Crystal record: Cr2Ni5Pt (I4/mmm)

This crystal was modelled from CrPt3 (Pm-3m) by replacing 83.3% of the Pt by Ni in an ordered pattern.

Method
We optimised the atoms and lattice with plane-wave r2SCAN in our DFT code, keeping the symmetry. For comparison we relaxed it with PBEsol (our DFT code).

Computing times, on virtual CPUs of a shared AMD EPYC server
Method | k-points | One run
r2SCAN (our DFT code) | 9×9×9 | 2.8 min on 1 CPU
PBEsol (our DFT code) | 9×9×9 | 78 s on 1 CPU
v2-sregTM (VASP) | 9×9×9 | not given
PBEsol+DMFT (w2dynamics) | 8×8×8 | not given
One run is the wall time to compute the 8-atom cell from scratch, at fixed geometry with those k-points, plus any analysis of its bands, orbitals and charges, which differs between methods. DMFT's k-points and times are for primitive cells, which can have fewer atoms, and one run covers its bands and all the iterations of its loop.

r2SCAN tends to overstate a metal's moments. Bulk Cr2Ni5Pt was computed with parallel spins. At its relaxed geometry under PBEsol, the lower of two antiparallel starts ends within 15 meV per magnetic atom, so the true order is left open. That test may not hold for r2SCAN, which finds much larger moments.

Structure
The crystal is tetragonal (I4/mmm). Its primitive cell in JSON:
{"lattice_angstrom": [[3.6327, 0.0, 3.5674], [0.0, 3.6327, 3.5674], [0.0, -3.6327, 3.5674]], "species": ["Cr", "Cr", "Ni", "Ni", "Ni", "Ni", "Ni", "Pt"], "fractional": [[0.0, 0.0, 0.0], [0.0, 0.5, 0.5], [0.0, 0.5, 0.0], [0.0, 0.0, 0.5], [0.5, 0.0, 0.0], [0.5, 0.5, 0.5], [0.5, 0.0, 0.5], [0.5, 0.5, 0.0]]}

Stability
At 0 K, r2SCAN finds no imaginary vibration at the zone centre.

Properties
Property | Method and value
Formation energy (eV/atom) | r2SCAN gives −0.054, PBEsol gives −0.042
Spin moment per atom (μB) | r2SCAN gives 0.55, PBEsol gives 0.55
Volume per atom (Å³) | r2SCAN gives 11.77, PBEsol gives 11.40
Bulk modulus (GPa) | PBEsol gives 230

It has no band gap in r2SCAN, and the states at the Fermi level are mainly Ni d and Cr d. With 12×12×12 k-points in place of 9×9×9, r2SCAN converged to another spin state. Dynamical mean-field theory (PBEsol+DMFT in w2dynamics; U = 4.5 eV and J = 0.7 eV on Cr d; U = 8.5 eV and J = 0.93 eV on Ni d) describes the paramagnet at 600 K. Such results depend on U and J. The paramagnet is a bad metal, in which d electrons of Cr scatter too strongly to form quasiparticles, so it has no mass enhancement. It has unscreened d moments of up to 3.0 μB.